Relaxed structures: In4NPAs2

In In4NPAs2, one N atom in 4 was replaced by O, S or Ge. All runs used one cell of 32 atoms, in which the atoms and the lattice relaxed.

In4NPAs2 (P1), relaxed in PBE:
32
Lattice="5.6066 -2.0635 7.0186 6.8783 6.189 -0.021 -1.2716 8.2515 7.0383" pbc="T T T"
In 0.453 2.063 1.53
As 3.121 2.062 1.852
In 4.114 4.125 3.112
N 6.276 4.126 3.493
N 6.276 8.252 3.493
In 6.725 2.063 4.565
In 6.725 6.189 4.565
In 6.725 10.315 4.564
As 2.444 4.127 5.147
As 9.322 6.19 5.127
As 2.444 8.253 5.147
In 3.062 2.064 6.606
In 9.94 4.127 6.585
In 3.062 6.19 6.605
In 3.062 10.316 6.605
P 5.596 2.062 7.014
P 12.474 4.125 6.994
P 5.596 6.188 7.014
P 5.596 10.314 7.014
In 6.059 4.125 8.549
In 6.059 8.251 8.548
In 6.06 12.377 8.548
As 8.728 4.124 8.87
As 1.85 6.187 8.89
As 8.728 8.25 8.87
In 9.721 6.188 10.131
In 9.721 10.314 10.13
In 2.842 8.251 10.151
N 5.004 4.125 10.532
N 5.004 8.251 10.532
In 5.454 6.188 11.604
As 8.05 10.315 12.165

In4NPAs2 (P1), relaxed in r2SCAN:
32
Lattice="5.5346 -2.0414 6.935 6.797 6.1234 -0.0263 -1.2635 8.1654 6.9618" pbc="T T T"
In 0.454 2.041 1.519
As 3.09 2.041 1.827
In 4.058 4.082 3.077
N 6.201 4.082 3.454
N 6.201 8.165 3.454
In 6.641 2.041 4.507
In 6.641 6.124 4.507
In 6.64 10.206 4.507
As 2.405 4.083 5.086
As 9.202 6.124 5.06
As 2.404 8.166 5.086
In 3.012 2.042 6.523
In 9.81 4.083 6.497
In 3.012 6.125 6.524
In 3.012 10.207 6.524
P 5.524 2.041 6.93
P 12.321 4.082 6.903
P 5.523 6.124 6.93
P 5.523 10.206 6.93
In 5.989 4.082 8.454
In 5.989 8.165 8.454
In 5.988 12.247 8.454
As 8.624 4.082 8.762
As 1.827 6.123 8.789
As 8.624 8.164 8.762
In 9.593 6.123 10.012
In 2.795 8.165 10.039
In 9.592 10.206 10.012
N 4.938 4.082 10.415
N 4.938 8.165 10.415
In 5.378 6.124 11.469
As 7.939 10.207 12.021

O substituting for N in In4NPAs2 (P1), 1 in 4, relaxed in PBE:
32
Lattice="5.5892 -2.1826 7.0733 6.8235 6.3202 -0.0619 -1.2787 8.3992 7.0044" pbc="T T T"
In 0.437 2.119 1.46
As 3.072 2.151 1.838
In 4.05 4.239 3.102
N 6.205 8.362 3.395
N 6.219 4.272 3.481
In 6.644 2.313 4.544
In 6.667 6.325 4.514
In 6.652 10.339 4.455
As 9.29 6.268 5.145
As 2.423 4.167 5.176
As 2.475 8.368 5.157
In 9.874 4.117 6.538
In 2.991 10.539 6.549
In 3.031 2.069 6.622
In 3.102 6.253 6.61
P 5.549 10.552 6.907
P 5.563 2.049 7.009
P 5.53 14.642 7.001
P 5.615 6.28 7.068
In 6.01 8.505 8.427
In 6.033 4.115 8.546
In 6.042 12.586 8.538
As 8.691 4.117 8.858
As 1.928 6.267 8.935
As 8.653 8.346 8.873
In 9.624 6.211 10.091
In 2.762 8.481 10.106
In 9.634 10.426 10.112
O 4.857 8.988 10.237
N 4.981 3.888 10.55
In 5.55 5.484 11.934
As 7.953 10.421 12.136

O substituting for N in In4NPAs2 (P1), 1 in 4, relaxed in r2SCAN:
32
Lattice="5.521 -2.1473 6.9824 6.7492 6.2472 -0.059 -1.2642 8.304 6.9278" pbc="T T T"
In 0.441 2.088 1.453
As 3.046 2.115 1.822
In 4.004 4.185 3.069
N 6.153 4.229 3.444
N 6.14 8.257 3.365
In 6.578 10.225 4.402
In 6.575 2.294 4.492
In 6.592 6.255 4.457
As 2.389 4.124 5.114
As 9.179 6.2 5.083
As 2.428 8.279 5.097
In 2.988 2.05 6.54
In 9.76 4.082 6.466
In 3.054 6.189 6.526
In 2.957 10.414 6.477
P 5.492 10.432 6.832
P 5.499 2.027 6.922
P 5.477 14.483 6.921
P 5.548 6.212 6.978
In 5.95 8.404 8.34
In 5.965 4.071 8.443
In 5.983 12.448 8.444
As 8.589 4.078 8.757
As 1.908 6.202 8.831
As 8.557 8.252 8.771
In 9.511 6.147 9.983
In 2.744 8.376 10.006
In 9.521 10.311 9.995
O 4.809 8.904 10.121
N 4.92 3.843 10.415
In 5.45 5.49 11.733
As 7.863 10.314 11.999

S substituting for N in In4NPAs2 (P1), 1 in 4, relaxed in PBE:
32
Lattice="5.6363 -2.103 7.1013 6.9094 6.3092 -0.0165 -1.2711 8.4101 7.1157" pbc="T T T"
P 6.921 6.279 0.05
In 0.466 2.124 1.53
As 3.13 2.176 1.861
In 4.108 4.242 3.187
N 6.292 4.31 3.541
N 6.293 8.414 3.497
In 6.724 6.378 4.573
In 6.733 10.444 4.562
In 6.818 2.518 4.792
As 2.441 4.215 5.228
As 2.499 8.38 5.224
As 9.314 6.315 5.285
In 3.126 2.137 6.651
In 10.032 4.202 6.671
In 3.117 6.298 6.675
In 3.051 10.489 6.668
P 5.61 10.552 7.032
P 5.644 2.153 7.143
P 5.653 6.248 7.064
In 6.245 8.413 8.328
In 6.111 4.21 8.684
In 6.07 12.588 8.661
As 8.793 4.202 8.968
As 1.842 6.241 8.954
As 8.84 8.411 8.951
In 9.754 6.292 10.22
In 2.534 8.404 10.221
In 9.752 10.504 10.256
N 5.02 4.1 10.658
S 5.061 8.409 10.694
In 5.537 5.895 11.916
As 8.137 10.526 12.346

S substituting for N in In4NPAs2 (P1), 1 in 4, relaxed in r2SCAN:
32
Lattice="5.5721 -2.0806 7.0195 6.8324 6.2412 -0.018 -1.2589 8.3198 7.0353" pbc="T T T"
P 6.849 6.214 0.046
In 0.466 2.102 1.517
As 3.099 2.15 1.84
In 4.059 4.195 3.153
N 6.222 4.268 3.499
N 6.223 8.323 3.458
In 6.642 6.311 4.51
In 6.654 10.33 4.5
In 6.739 2.493 4.731
As 2.405 4.169 5.168
As 9.201 6.246 5.221
As 2.463 8.29 5.167
In 3.087 2.112 6.572
In 9.918 4.159 6.593
In 3.077 6.228 6.599
In 3.011 10.379 6.588
P 5.547 10.439 6.948
P 5.59 6.179 6.981
P 5.582 2.128 7.057
In 6.183 8.323 8.232
In 6.047 4.164 8.587
In 6.004 12.452 8.565
As 8.743 8.32 8.849
As 8.695 4.157 8.866
As 1.822 6.175 8.855
In 9.64 6.225 10.109
In 2.503 8.314 10.109
In 9.64 10.39 10.141
N 4.963 4.051 10.536
S 5.006 8.318 10.576
In 5.47 5.828 11.774
As 8.039 10.415 12.204

Ge substituting for N in In4NPAs2 (P1), 1 in 4, relaxed in PBE:
32
Lattice="5.7117 -2.0815 7.1321 6.9764 6.2453 0.0039 -1.2532 8.3146 7.1161" pbc="T T T"
P 7.002 6.213 0.103
In 0.453 2.119 1.535
As 3.116 2.156 1.847
In 4.176 4.176 3.191
N 6.361 8.33 3.532
N 6.354 4.264 3.569
In 6.793 6.286 4.614
In 6.835 10.355 4.604
In 6.894 2.393 4.773
As 2.485 4.167 5.228
As 9.38 6.252 5.294
As 2.542 8.248 5.26
In 3.234 2.102 6.653
In 10.197 4.195 6.735
In 3.198 6.209 6.743
In 3.122 10.38 6.669
P 5.683 10.424 7.005
P 5.737 6.167 7.067
P 5.739 2.155 7.178
In 6.318 8.319 8.375
In 6.207 4.171 8.733
In 6.133 12.425 8.682
As 8.907 4.168 9.015
As 1.829 6.134 8.973
As 8.971 8.323 8.95
In 2.603 8.3 10.22
In 9.888 6.249 10.297
In 9.913 10.382 10.318
N 5.118 4.053 10.702
Ge 5.143 8.319 10.733
In 5.614 5.936 11.912
As 8.275 10.454 12.397

Ge substituting for N in In4NPAs2 (P1), 1 in 4, relaxed in r2SCAN:
32
Lattice="5.6412 -2.0582 7.0513 6.8934 6.1757 0.0015 -1.2418 8.2231 7.0391" pbc="T T T"
P 6.918 6.143 0.101
In 0.45 2.095 1.52
As 3.08 2.129 1.826
In 4.122 4.126 3.155
N 6.278 4.217 3.529
N 6.284 8.237 3.493
In 6.751 10.239 4.546
In 6.707 6.218 4.554
In 6.813 2.362 4.716
As 2.449 4.12 5.167
As 9.258 6.184 5.229
As 2.507 8.157 5.205
In 3.188 2.077 6.573
In 3.074 10.266 6.595
In 10.066 4.154 6.653
In 3.151 6.137 6.667
P 5.613 10.307 6.922
P 5.667 6.099 6.983
P 5.669 2.133 7.098
In 6.248 8.227 8.289
In 6.137 4.13 8.641
In 6.058 12.282 8.589
As 8.87 8.232 8.849
As 8.802 4.121 8.913
As 1.804 6.068 8.874
In 2.572 8.207 10.112
In 9.76 6.18 10.185
In 9.789 10.271 10.202
N 5.055 4.007 10.584
Ge 5.083 8.227 10.614
In 5.542 5.874 11.779
As 8.172 10.339 12.259
